Relaxed structures: Ti2N

One point defect at a time was put into Ti2N: N vacancy; Ti vacancy; N interstitial. The perfect cell has 24 atoms. Its lattice was held, and the atoms relaxed.

A neutral N interstitial in Ti2N (P42/mnm), 24-atom cell, relaxed in r2SCAN (VASP):
{"group": "I-4", "cell": {"a": 6.99, "c": 12.112}, "sites": [["N", "2b", 0, 0, 0.5], ["N", "8g", 0.2433, 0.7542, 0.9361], ["N", "8g", 0.2472, 0.2485, 0.3137], ["Ti", "8g", 0.0445, 0.7526, 0.81], ["Ti", "8g", 0.0458, 0.7402, 0.5602], ["Ti", "8g", 0.0471, 0.7541, 0.0639], ["Ti", "8g", 0.0488, 0.745, 0.3119]]}
